Relaxed structures: VNi2

Biaxial strain was applied to VNi2 in the (100) plane. Positive strain is tensile. The atoms and the rest of the lattice relaxed, so that the only stress is the imposed one.

VNi2 (Immm), -0.5% biaxial strain in the (100) plane, relaxed in r2SCAN (VASP):
{"group": "Immm", "cell": {"a": 2.517, "b": 3.516, "c": 7.505}, "sites": [["Ni", "4i", 0, 0, 0.3318], ["V", "2a", 0, 0, 0]]}

VNi2 (Immm), -0.5% biaxial strain in the (100) plane, relaxed in PBEsol (VASP):
{"group": "Immm", "cell": {"a": 2.507, "b": 3.503, "c": 7.466}, "sites": [["Ni", "4i", 0, 0, 0.3321], ["V", "2a", 0, 0, 0]]}

VNi2 (Immm), -0.5% biaxial strain in the (100) plane, relaxed in LDA (CP2K):
{"group": "Immm", "cell": {"a": 2.477, "b": 3.476, "c": 7.377}, "sites": [["Ni", "4i", 0, 0, 0.3318], ["V", "2a", 0, 0, 0]]}

VNi2 (Immm), -1% biaxial strain in the (100) plane, relaxed in r2SCAN (VASP):
{"group": "Immm", "cell": {"a": 2.531, "b": 3.498, "c": 7.467}, "sites": [["Ni", "4i", 0, 0, 0.3318], ["V", "2a", 0, 0, 0]]}

VNi2 (Immm), -1% biaxial strain in the (100) plane, relaxed in PBEsol (VASP):
{"group": "Immm", "cell": {"a": 2.519, "b": 3.486, "c": 7.429}, "sites": [["Ni", "4i", 0, 0, 0.3321], ["V", "2a", 0, 0, 0]]}

VNi2 (Immm), -1% biaxial strain in the (100) plane, relaxed in LDA (CP2K):
{"group": "Immm", "cell": {"a": 2.49, "b": 3.459, "c": 7.34}, "sites": [["Ni", "4i", 0, 0, 0.3319], ["V", "2a", 0, 0, 0]]}

VNi2 (Immm), -1.5% biaxial strain in the (100) plane, relaxed in r2SCAN (VASP):
{"group": "Immm", "cell": {"a": 2.546, "b": 3.48, "c": 7.429}, "sites": [["Ni", "4i", 0, 0, 0.3318], ["V", "2a", 0, 0, 0]]}

VNi2 (Immm), -1.5% biaxial strain in the (100) plane, relaxed in PBEsol (VASP):
{"group": "Immm", "cell": {"a": 2.533, "b": 3.468, "c": 7.391}, "sites": [["Ni", "4i", 0, 0, 0.3321], ["V", "2a", 0, 0, 0]]}

VNi2 (Immm), -1.5% biaxial strain in the (100) plane, relaxed in LDA (CP2K):
{"group": "Immm", "cell": {"a": 2.504, "b": 3.441, "c": 7.303}, "sites": [["Ni", "4i", 0, 0, 0.3319], ["V", "2a", 0, 0, 0]]}

VNi2 (Immm), -1.5% biaxial strain in the (100) plane, other dimensions held, relaxed in r2SCAN (VASP):
{"group": "Immm", "cell": {"a": 2.506, "b": 3.48, "c": 7.429}, "sites": [["Ni", "4i", 0, 0, 0.3317], ["V", "2a", 0, 0, 0]]}

VNi2 (Immm), -1.5% biaxial strain in the (100) plane, other dimensions held, relaxed in PBEsol (VASP):
{"group": "Immm", "cell": {"a": 2.495, "b": 3.468, "c": 7.391}, "sites": [["Ni", "4i", 0, 0, 0.332], ["V", "2a", 0, 0, 0]]}

VNi2 (Immm), -1.5% biaxial strain in the (100) plane, other dimensions held, relaxed in LDA (CP2K):
{"group": "Immm", "cell": {"a": 2.466, "b": 3.441, "c": 7.303}, "sites": [["Ni", "4i", 0, 0, 0.3318], ["V", "2a", 0, 0, 0]]}
